Relaxed structures: Ti2Pd

A uniaxial stress strained Ti2Pd along [100]. Positive strain is tensile. The atoms and the rest of the lattice relaxed, so that the only stress is the imposed one.

Ti2Pd (I4/mmm), relaxed in MS1 (VASP):
{"group": "I4/mmm", "cell": {"a": 3.093, "c": 10.009}, "sites": [["Pd", "2a", 0, 0, 0], ["Ti", "4e", 0, 0, 0.3371]]}

Ti2Pd (I4/mmm), -0.75% uniaxial strain along [100], relaxed in r2SCAN (our DFT code):
{"group": "Immm", "cell": {"a": 3.08, "b": 3.105, "c": 9.97}, "sites": [["Pd", "2a", 0, 0, 0], ["Ti", "4i", 0, 0, 0.3359]]}

Ti2Pd (I4/mmm), -0.75% uniaxial strain along [100], relaxed in PBEsol (VASP):
{"group": "Immm", "cell": {"a": 3.063, "b": 3.09, "c": 9.814}, "sites": [["Pd", "2a", 0, 0, 0], ["Ti", "4i", 0, 0, 0.3358]]}

Ti2Pd (I4/mmm), -0.75% uniaxial strain along [100], relaxed in LDA (our DFT code):
{"group": "Immm", "cell": {"a": 3.039, "b": 3.066, "c": 9.68}, "sites": [["Pd", "2a", 0, 0, 0], ["Ti", "4i", 0, 0, 0.3357]]}

Ti2Pd (I4/mmm), -0.75% uniaxial strain along [100], relaxed in MS1 (VASP):
{"group": "Immm", "cell": {"a": 3.07, "b": 3.093, "c": 10.065}, "sites": [["Pd", "2a", 0, 0, 0], ["Ti", "4i", 0, 0, 0.337]]}

Ti2Pd (I4/mmm), -0.75% uniaxial strain along [100], relaxed in r2SCAN+SOC (our DFT code):
{"group": "Immm", "cell": {"a": 3.08, "b": 3.105, "c": 9.972}, "sites": [["Pd", "2a", 0, 0, 0], ["Ti", "4i", 0, 0, 0.336]]}

Ti2Pd (I4/mmm), -0.75% uniaxial strain along [100], relaxed in HSE06 (our DFT code):
{"group": "Immm", "cell": {"a": 3.048, "b": 3.072, "c": 10.132}, "sites": [["Pd", "2a", 0, 0, 0], ["Ti", "4i", 0, 0, 0.3351]]}

Ti2Pd (I4/mmm), -1.5% uniaxial strain along [100], relaxed in r2SCAN (our DFT code):
{"group": "Immm", "cell": {"a": 3.057, "b": 3.105, "c": 10.025}, "sites": [["Pd", "2a", 0, 0, 0], ["Ti", "4i", 0, 0, 0.3359]]}

Ti2Pd (I4/mmm), -1.5% uniaxial strain along [100], relaxed in PBEsol (VASP):
{"group": "Immm", "cell": {"a": 3.04, "b": 3.093, "c": 9.859}, "sites": [["Pd", "2a", 0, 0, 0], ["Ti", "4i", 0, 0, 0.3358]]}

Ti2Pd (I4/mmm), -1.5% uniaxial strain along [100], relaxed in LDA (our DFT code):
{"group": "Immm", "cell": {"a": 3.016, "b": 3.07, "c": 9.721}, "sites": [["Pd", "2a", 0, 0, 0], ["Ti", "4i", 0, 0, 0.3357]]}

Ti2Pd (I4/mmm), -1.5% uniaxial strain along [100], relaxed in MS1 (VASP):
{"group": "Immm", "cell": {"a": 3.047, "b": 3.09, "c": 10.136}, "sites": [["Pd", "2a", 0, 0, 0], ["Ti", "4i", 0, 0, 0.3369]]}

Ti2Pd (I4/mmm), -1.5% uniaxial strain along [100], relaxed in r2SCAN+SOC (our DFT code):
{"group": "Immm", "cell": {"a": 3.057, "b": 3.105, "c": 10.027}, "sites": [["Pd", "2a", 0, 0, 0], ["Ti", "4i", 0, 0, 0.3359]]}

Ti2Pd (I4/mmm), -1.5% uniaxial strain along [100], relaxed in HSE06 (our DFT code):
{"group": "Immm", "cell": {"a": 3.025, "b": 3.073, "c": 10.187}, "sites": [["Pd", "2a", 0, 0, 0], ["Ti", "4i", 0, 0, 0.3351]]}

Ti2Pd (I4/mmm), -2.25% uniaxial strain along [100], relaxed in r2SCAN (our DFT code):
{"group": "Immm", "cell": {"a": 3.034, "b": 3.104, "c": 10.087}, "sites": [["Pd", "2a", 0, 0, 0], ["Ti", "4i", 0, 0, 0.3359]]}

Ti2Pd (I4/mmm), -2.25% uniaxial strain along [100], relaxed in PBEsol (VASP):
{"group": "Immm", "cell": {"a": 3.017, "b": 3.095, "c": 9.906}, "sites": [["Pd", "2a", 0, 0, 0], ["Ti", "4i", 0, 0, 0.3358]]}

Ti2Pd (I4/mmm), -2.25% uniaxial strain along [100], relaxed in LDA (our DFT code):
{"group": "Immm", "cell": {"a": 2.993, "b": 3.074, "c": 9.766}, "sites": [["Pd", "2a", 0, 0, 0], ["Ti", "4i", 0, 0, 0.3356]]}

Ti2Pd (I4/mmm), -2.25% uniaxial strain along [100], relaxed in MS1 (VASP):
{"group": "Immm", "cell": {"a": 3.024, "b": 3.09, "c": 10.192}, "sites": [["Pd", "2a", 0, 0, 0], ["Ti", "4i", 0, 0, 0.3369]]}

Ti2Pd (I4/mmm), -2.25% uniaxial strain along [100], relaxed in r2SCAN+SOC (our DFT code):
{"group": "Immm", "cell": {"a": 3.034, "b": 3.104, "c": 10.089}, "sites": [["Pd", "2a", 0, 0, 0], ["Ti", "4i", 0, 0, 0.3359]]}

Ti2Pd (I4/mmm), -2.25% uniaxial strain along [100], relaxed in HSE06 (our DFT code):
{"group": "Immm", "cell": {"a": 3.002, "b": 3.071, "c": 10.26}, "sites": [["Pd", "2a", 0, 0, 0], ["Ti", "4i", 0, 0, 0.3351]]}

Ti2Pd (I4/mmm), -2.25% uniaxial strain along [100], relaxed in rev-vdW-DF2 (CP2K):
{"group": "Immm", "cell": {"a": 3.037, "b": 3.114, "c": 10.049}, "sites": [["Pd", "2a", 0, 0, 0], ["Ti", "4i", 0, 0, 0.3356]]}

Ti2Pd (I4/mmm), -2.25% uniaxial strain along [100], other dimensions held, relaxed in r2SCAN (our DFT code):
{"group": "Immm", "cell": {"a": 3.034, "b": 3.104, "c": 9.921}, "sites": [["Pd", "2a", 0, 0, 0], ["Ti", "4i", 0, 0, 0.3358]]}

Ti2Pd (I4/mmm), -2.25% uniaxial strain along [100], other dimensions held, relaxed in PBEsol (VASP):
{"group": "Immm", "cell": {"a": 3.017, "b": 3.086, "c": 9.772}, "sites": [["Pd", "2a", 0, 0, 0], ["Ti", "4i", 0, 0, 0.3356]]}

Ti2Pd (I4/mmm), -2.25% uniaxial strain along [100], other dimensions held, relaxed in LDA (our DFT code):
{"group": "Immm", "cell": {"a": 2.993, "b": 3.062, "c": 9.642}, "sites": [["Pd", "2a", 0, 0, 0], ["Ti", "4i", 0, 0, 0.3355]]}

Ti2Pd (I4/mmm), -2.25% uniaxial strain along [100], other dimensions held, relaxed in MS1 (VASP):
{"group": "Immm", "cell": {"a": 3.024, "b": 3.093, "c": 10.006}, "sites": [["Pd", "2a", 0, 0, 0], ["Ti", "4i", 0, 0, 0.3369]]}

Ti2Pd (I4/mmm), -2.25% uniaxial strain along [100], other dimensions held, relaxed in r2SCAN+SOC (our DFT code):
{"group": "Immm", "cell": {"a": 3.034, "b": 3.104, "c": 9.922}, "sites": [["Pd", "2a", 0, 0, 0], ["Ti", "4i", 0, 0, 0.3358]]}

Ti2Pd (I4/mmm), -2.25% uniaxial strain along [100], other dimensions held, relaxed in HSE06 (our DFT code):
{"group": "Immm", "cell": {"a": 3.002, "b": 3.071, "c": 10.085}, "sites": [["Pd", "2a", 0, 0, 0], ["Ti", "4i", 0, 0, 0.335]]}
